Tetragonal Mg5HgO6 from first principles

Mg5HgO6 was built from Mg5ZnO6 (P4/mmm; itself made from MgO by substitution) by replacing Zn by Hg.

Method
VASP relaxed the cell in r2SCAN, with PBE PAW potentials (O, Mg, Hg), a 520 eV cutoff, Gaussian smearing of 0.1 eV. A copy was also relaxed with PBEsol (VASP) and the machine-learned potential MACE-MPA-0.

Computing times, on virtual CPUs of a shared Intel Xeon server
Method | k-points | One run
r2SCAN (VASP) | 10×10×3 | not given
r2SCAN (GPAW) | 10×10×3 | 4.7 min on 8 CPUs
PBEsol (VASP) | 10×10×3 | not given
revTPSS (VASP) | 10×10×3 | not given
HSE06 (VASP) | 10×10×4 | not given
MACE-MPA-0 | n/a | under 1 s on 1 CPU
One run is the wall time to compute the 12-atom cell from scratch, at fixed geometry with those k-points, plus any analysis of its bands, orbitals and charges, which differs between methods. HSE06 (VASP) takes its exact exchange from every second k-point along each axis.

A machine-learned potential finds that this structure, once disturbed, distorts and gains at least 53 meV per atom. The density of states is a broadened average over interpolated bands, and can be 20% or more from the value at the Fermi level itself.

Properties
Property | r2SCAN | PBEsol | MACE-MPA-0
Formation energy (eV/atom) | −2.442 | −2.281 | −2.303
Volume per atom (Å³) | 10.54 | 10.56 | 10.87
Bulk modulus (GPa) | n/a | 142 | 119
Density of states within 0.4 eV of E_F (states/eV per atom) | 0.03 | 0.03 | n/a
Shear modulus (GPa) | n/a | 71 | 68
Debye temperature from elasticity (K) | n/a | 544 | 534
Highest phonon at Γ (cm⁻¹) | n/a | 647 | 588

It has no band gap in r2SCAN, and the states at the Fermi level are mainly O p and Hg d. It has none in HSE06 either.

Stability
At 0 K, PBEsol finds it unstable, with imaginary vibration at the zone centre (down to 132i cm⁻¹).

Structure
Tetragonal, P4/mmm (No. 123), with a = 3.080 Å, c = 13.326 Å
O 1a (0, 0, 0), 2h (1/2, 1/2, 0.1543), 2g (0, 0, 0.3077), 1d (1/2, 1/2, 1/2)
Mg 2g (0, 0, 0.1538), 1c (1/2, 1/2, 0), 2h (1/2, 1/2, 0.3097)
Hg 1b (0, 0, 1/2)